Relaxed structures: H2CdO2

In H2CdO2, one Cd atom in 6 was replaced by Zn, Ga or Ag. All runs used one cell of 30 atoms, in which the atoms and the lattice relaxed.

H2CdO2 (Cm), relaxed in r2SCAN:
{"group": "Cm", "cell": {"a": 6.575, "b": 10.221, "c": 3.428, "beta": 119.95}, "sites": [["Cd", "4b", 0.3451, 0.347, 0.9995], ["H", "2a", 0.02, 0.5, 0.0158], ["H", "2a", 0.1261, 0, 0.7834], ["H", "4b", 0.3262, 0.1409, 0.4854], ["O", "2a", 0.0331, 0.5, 0.747], ["O", "2a", 0.4567, 0.5, 0.6207], ["O", "4b", 0.2271, 0.2193, 0.3847]]}

H2CdO2 (Cm), relaxed in PBE0:
{"group": "Cm", "cell": {"a": 6.616, "b": 10.245, "c": 3.446, "beta": 120.16}, "sites": [["Cd", "4b", 0.3499, 0.3469, 0.9996], ["H", "2a", 0.0705, 0.5, 0.213], ["H", "2a", 0.1738, 0, 0.9887], ["H", "4b", 0.3701, 0.1424, 0.5167], ["O", "2a", 0.1586, 0, 0.2527], ["O", "2a", 0.2384, 0.5, 0.3754], ["O", "4b", 0.4682, 0.2202, 0.6157]]}

H2CdO2 (Cm), relaxed in HSE06:
{"group": "Cm", "cell": {"a": 6.622, "b": 10.254, "c": 3.448, "beta": 120.17}, "sites": [["Cd", "4b", 0.3452, 0.3469, 0.0006], ["H", "2a", 0.0211, 0.5, 0.0104], ["H", "2a", 0.1245, 0, 0.7876], ["H", "4b", 0.3248, 0.1426, 0.4831], ["O", "2a", 0.0368, 0.5, 0.747], ["O", "2a", 0.4568, 0.5, 0.6251], ["O", "4b", 0.2268, 0.2204, 0.3843]]}

Zn substituting for Cd in H2CdO2 (Cm), 1 in 6, relaxed in r2SCAN:
30
Lattice="1.7597 -2.7889 5.1186 -1.722 2.8642 5.012 -6.6566 -5.575 0.0647" pbc="T T T"
Zn -0.01 0.011 0.03
H -3.307 -2.676 0.177
H -5.599 -3.767 1.462
H -1.596 -1.582 1.511
O -1.559 -0.618 1.523
O -3.087 -3.799 1.612
H -3.274 -2.623 3.009
Cd 0.01 0.013 3.097
O -3.29 -2.044 3.802
O 0.221 -2.133 3.922
O -4.962 -4.855 4.44
O -1.661 0.885 4.404
O -1.59 -4.918 4.481
Cd -5.029 -2.695 5.074
Cd -1.585 -2.736 5.107
H -4.97 -5.451 5.222
H -1.637 0.311 5.197
O -4.796 -6.693 6.537
H -6.698 -4.299 6.577
H -3.221 -4.324 6.645
O -6.686 -3.335 6.607
H -3.843 -0.896 6.621
O -1.374 -0.939 6.624
H -0.406 -0.907 6.587
O -3.253 -3.361 6.675
H -1.482 0.184 8.121
H -5.09 -5.474 8.174
Cd -5.004 -2.754 8.183
Cd -1.572 -2.675 8.206
O -5.086 -4.907 8.966

Zn substituting for Cd in H2CdO2 (Cm), 1 in 6, relaxed in PBEsol:
30
Lattice="1.7546 -2.7925 5.0405 -1.7225 2.848 4.9267 -6.6423 -5.559 0.0781" pbc="T T T"
Zn -0.013 0.003 0.02
H -3.288 -2.695 0.236
H -5.571 -3.773 1.483
H -1.619 -1.552 1.476
O -1.56 -0.578 1.503
O -3.07 -3.741 1.587
H -3.261 -2.657 2.904
Cd 0 -0.005 3.086
O -3.295 -2.062 3.715
O 0.217 -2.16 3.839
O -4.955 -4.87 4.42
O -1.594 -4.924 4.447
O -1.669 0.842 4.373
Cd -5.03 -2.696 4.968
Cd -1.59 -2.732 5.004
H -4.947 -5.481 5.221
H -1.625 0.251 5.181
O -4.79 -6.627 6.465
H -6.718 -4.259 6.463
H -3.239 -4.283 6.519
O -6.695 -3.283 6.501
H -3.814 -0.928 6.516
O -1.345 -0.899 6.521
H -0.364 -0.931 6.488
O -3.26 -3.308 6.57
H -1.475 0.131 7.931
H -5.076 -5.51 7.987
Cd -5.008 -2.77 8.081
Cd -1.579 -2.687 8.101
O -5.089 -4.934 8.797

Zn substituting for Cd in H2CdO2 (Cm), 1 in 6, relaxed in PBE0:
30
Lattice="1.7763 -2.8045 5.1416 -1.7193 2.8667 5.0207 -6.7049 -5.6065 0.0599" pbc="T T T"
H -3.335 -2.681 0.164
H -5.647 -3.811 1.433
H -1.587 -1.581 1.509
O -1.554 -0.621 1.527
O -3.122 -3.834 1.613
H -3.299 -2.639 3.033
Cd -6.674 -5.597 3.149
O -3.313 -2.066 3.825
O 0.2 -2.147 3.929
O -4.993 -4.889 4.441
O -1.655 0.884 4.397
O -1.591 -4.941 4.496
Cd -1.598 -2.753 5.127
Zn 1.742 -2.778 5.147
Cd -5.06 -2.727 5.091
H -5.004 -5.481 5.22
H -1.629 0.323 5.192
O -4.823 -6.756 6.544
H -6.699 -4.332 6.614
O -6.678 -3.373 6.647
H -3.88 -0.916 6.627
H -0.423 -0.931 6.614
H -3.22 -4.346 6.679
O -3.249 -3.386 6.706
O -1.386 -0.977 6.652
H -1.504 0.169 8.143
H -5.104 -5.499 8.216
Cd -5.01 -2.775 8.212
Cd -1.564 -2.707 8.242
O -5.1 -4.939 9.007

Zn substituting for Cd in H2CdO2 (Cm), 1 in 6, relaxed in HSE06:
30
Lattice="1.7778 -2.8066 5.1463 -1.7198 2.8686 5.0248 -6.7105 -5.6117 0.0594" pbc="T T T"
H -3.338 -2.683 0.162
H -5.653 -3.815 1.431
H -1.585 -1.581 1.51
O -1.553 -0.622 1.528
O -3.127 -3.838 1.613
H -3.302 -2.641 3.038
Cd -6.678 -5.602 3.149
O -3.316 -2.068 3.83
O 0.199 -2.149 3.933
O -4.997 -4.893 4.443
O -1.655 0.885 4.397
O -1.592 -4.944 4.498
Cd -1.599 -2.756 5.133
Cd -5.064 -2.731 5.096
H -5.008 -5.485 5.221
Zn 1.743 -2.779 5.151
H -1.63 0.324 5.193
O -4.827 -6.764 6.547
H -6.699 -4.337 6.621
H -3.885 -0.916 6.631
H -0.428 -0.931 6.62
H -3.221 -4.35 6.686
O -6.679 -3.378 6.654
O -3.249 -3.391 6.712
O -1.39 -0.981 6.658
H -5.107 -5.502 8.226
Cd -5.011 -2.777 8.218
Cd -1.564 -2.711 8.249
H -1.507 0.169 8.152
O -5.102 -4.943 9.017

Ga substituting for Cd in H2CdO2 (Cm), 1 in 6, relaxed in r2SCAN:
30
Lattice="1.7713 -2.7619 5.109 -1.7795 2.9351 5.0735 -6.6942 -5.5587 0.0411" pbc="T T T"
H -5.647 -3.77 1.387
H -1.51 -1.576 1.448
O -1.383 -0.617 1.456
O -3.17 -3.791 1.577
H -3.296 -2.517 2.991
Cd -0.035 -0.031 3.207
O -3.286 -1.935 3.784
O 0.368 -2.201 4.018
O -5.03 -4.766 4.392
O -1.634 -4.841 4.486
O -1.709 0.995 4.466
Cd -1.623 -2.675 5.137
Cd -5.036 -2.605 5.077
H -5.006 -5.363 5.174
Ga -8.422 -2.682 5.231
H -1.677 0.386 5.24
H -1.61 -5.404 5.293
O -4.817 -6.726 6.367
H -6.88 -4.228 6.544
O -6.911 -3.261 6.543
O -1.318 -0.873 6.647
H -0.346 -0.885 6.61
H -3.293 -4.241 6.71
O -3.364 -3.275 6.717
H -3.983 -0.771 6.662
Cd -5.105 -2.61 8.221
H -5.256 -5.394 8.264
Cd -1.692 -2.535 8.252
H -1.393 0.218 8.256
O -5.245 -4.83 9.056

Ga substituting for Cd in H2CdO2 (Cm), 1 in 6, relaxed in PBEsol:
30
Lattice="1.7713 -2.7807 5.0599 -1.7644 2.8853 4.9818 -6.6931 -5.5458 0.0679" pbc="T T T"
Ga -6.657 -5.597 0.168
H -3.352 -2.66 0.246
H -5.647 -3.773 1.422
H -1.555 -1.544 1.43
O -1.399 -0.577 1.466
O -3.141 -3.733 1.583
H -3.289 -2.581 2.91
Cd -0.024 -0.091 3.206
O -3.299 -1.981 3.718
O 0.344 -2.252 3.949
O -5.019 -4.801 4.38
O -1.704 0.92 4.431
O -1.622 -4.864 4.482
Cd -5.046 -2.634 4.996
Cd -1.636 -2.688 5.058
H -4.978 -5.422 5.176
H -1.654 0.312 5.234
O -4.831 -6.68 6.298
H -6.874 -4.231 6.464
O -6.903 -3.25 6.47
H -0.311 -0.922 6.533
H -3.289 -4.242 6.606
O -3.356 -3.264 6.634
O -1.293 -0.855 6.578
H -3.924 -0.839 6.567
H -5.242 -5.475 8.114
Cd -5.078 -2.662 8.134
H -1.39 0.108 8.071
Cd -1.667 -2.599 8.162
O -5.235 -4.897 8.915

Ga substituting for Cd in H2CdO2 (Cm), 1 in 6, relaxed in HSE06:
30
Lattice="1.7547 -2.764 5.1308 -1.8 2.9524 5.1162 -6.7632 -5.616 0.0585" pbc="T T T"
H -5.72 -3.819 1.393
H -1.451 -1.589 1.445
O -1.34 -0.633 1.452
O -3.251 -3.841 1.583
H -3.353 -2.522 3.046
Cd -0.034 -0.029 3.208
O -3.343 -1.956 3.843
O 0.342 -2.207 4.043
O -5.102 -4.818 4.407
O -1.679 -4.859 4.522
O -1.712 1.006 4.479
Cd -5.099 -2.651 5.13
H -5.079 -5.416 5.184
Cd -1.66 -2.692 5.187
H -1.676 -5.426 5.322
Ga -8.499 -2.714 5.283
H -1.688 0.403 5.25
O -4.9 -6.779 6.388
H -6.959 -4.258 6.595
O -6.986 -3.295 6.589
O -1.375 -0.925 6.709
H -0.408 -0.919 6.682
H -4.092 -0.777 6.71
H -3.361 -4.248 6.79
O -3.433 -3.287 6.782
H -5.348 -5.404 8.346
Cd -5.172 -2.605 8.293
Cd -1.763 -2.547 8.338
H -1.449 0.221 8.335
O -5.333 -4.851 9.14

Ag substituting for Cd in H2CdO2 (Cm), 1 in 6, spin-polarized, relaxed in r2SCAN (doubtful: the result may have an error that comes from the set-up or the analysis):
30
Lattice="1.7594 -2.7711 5.0775 -1.7538 3.0173 5.0778 -6.6772 -5.6842 -0.0083" pbc="T T T"
H -1.494 -1.551 1.369
O -1.544 -0.587 1.41
O -3.103 -3.897 1.524
H -5.565 -3.667 1.636
H -3.312 -2.672 2.926
Cd -6.681 -5.543 3.085
O -3.326 -2.099 3.722
O 0.136 -2.101 3.734
O -4.99 -4.893 4.44
O -1.6 -4.924 4.402
O -1.714 0.635 4.395
Cd -1.61 -2.735 5.047
Cd -5.036 -2.693 5.051
H -1.589 -5.483 5.209
H -1.661 0.087 5.205
H -4.981 -5.439 5.257
H -3.357 -4.271 6.649
H -6.811 -4.172 6.577
O -3.304 -3.307 6.634
O -6.767 -3.207 6.562
O -1.395 -0.975 6.649
H -0.43 -0.901 6.635
H -3.892 -0.809 6.61
O -4.759 -6.387 6.864
H -1.579 0.307 8.043
H -4.982 -5.341 8.086
Cd -1.658 -2.679 8.194
Cd -5.07 -2.578 8.193
O -5.041 -4.734 8.888
Ag -6.656 -5.422 10.111

Ag substituting for Cd in H2CdO2 (Cm), 1 in 6, spin-polarized, relaxed in PBEsol (doubtful: the result may have an error that comes from the set-up or the analysis):
30
Lattice="1.7519 -2.7528 4.9931 -1.7467 3.0198 5.0058 -6.6731 -5.6831 -0.0196" pbc="T T T"
H -3.333 -2.751 0.186
H -1.503 -1.522 1.338
O -1.543 -0.546 1.374
O -3.097 -3.843 1.514
H -5.561 -3.682 1.593
H -3.297 -2.697 2.823
Cd -6.69 -5.541 3.046
O -3.325 -2.104 3.633
O 0.131 -2.114 3.633
O -5.006 -4.889 4.383
O -1.609 -4.93 4.356
O -1.718 0.627 4.355
Cd -5.033 -2.686 4.948
Cd -1.612 -2.733 4.936
H -4.987 -5.443 5.223
H -1.649 0.059 5.177
H -3.37 -4.224 6.54
H -6.822 -4.125 6.485
O -3.31 -3.248 6.519
O -6.772 -3.148 6.453
H -0.402 -0.905 6.537
H -3.865 -0.818 6.518
O -1.383 -0.922 6.559
O -4.769 -6.317 6.732
H -4.96 -5.346 7.887
H -1.568 0.275 7.858
Cd -1.665 -2.66 8.08
Cd -5.073 -2.561 8.092
O -5.036 -4.721 8.716
Ag -6.652 -5.404 9.914

Ag substituting for Cd in H2CdO2 (Cm), 1 in 6, spin-polarized, relaxed in PBE0 (doubtful: the result may have an error that comes from the set-up or the analysis):
30
Lattice="1.737 -2.7607 5.0737 -1.7753 3.0474 5.1119 -6.7356 -5.7401 -0.0008" pbc="T T T"
H -1.441 -1.55 1.34
O -1.498 -0.591 1.374
O -3.166 -3.949 1.536
H -5.653 -3.688 1.67
H -3.361 -2.671 2.968
Cd -6.754 -5.576 3.094
O 0.131 -2.106 3.745
O -3.369 -2.104 3.762
O -5.057 -4.915 4.444
O -1.653 -4.941 4.409
O -1.739 0.62 4.386
Cd -5.088 -2.712 5.084
Cd -1.631 -2.746 5.062
H -1.651 -5.498 5.212
H -1.691 0.08 5.195
H -5.058 -5.453 5.261
H -6.893 -4.175 6.604
O -6.856 -3.214 6.574
H -3.404 -4.27 6.689
O -3.351 -3.31 6.66
O -1.452 -1 6.66
H -0.492 -0.908 6.663
H -3.982 -0.816 6.659
O -4.865 -6.406 6.895
H -5.074 -5.338 8.122
H -1.617 0.344 8.088
Cd -1.737 -2.662 8.232
Cd -5.152 -2.572 8.241
O -5.127 -4.737 8.922
Ag -6.734 -5.435 10.135

Ag substituting for Cd in H2CdO2 (Cm), 1 in 6, spin-polarized, relaxed in HSE06 (doubtful: the result may have an error that comes from the set-up or the analysis):
30
Lattice="1.7365 -2.7619 5.0765 -1.7769 3.0508 5.1165 -6.7426 -5.7476 -0.0004" pbc="T T T"
H -1.437 -1.551 1.338
O -1.496 -0.592 1.372
O -3.173 -3.956 1.537
H -5.662 -3.69 1.674
H -3.366 -2.673 2.974
Cd -6.761 -5.582 3.096
O 0.13 -2.107 3.748
O -3.373 -2.107 3.767
O -5.063 -4.92 4.446
O -1.656 -4.945 4.411
O -1.74 0.618 4.386
Cd -5.093 -2.715 5.09
Cd -1.633 -2.749 5.066
H -1.655 -5.502 5.213
H -1.693 0.078 5.195
H -5.066 -5.457 5.263
H -6.9 -4.178 6.609
O -6.863 -3.217 6.579
H -3.407 -4.273 6.695
O -3.355 -3.314 6.665
O -1.458 -1.003 6.663
H -0.498 -0.908 6.667
H -3.991 -0.817 6.665
O -4.875 -6.41 6.903
H -5.081 -5.342 8.129
H -1.62 0.346 8.095
Cd -1.741 -2.664 8.238
Cd -5.158 -2.575 8.249
O -5.133 -4.741 8.929
Ag -6.741 -5.441 10.142
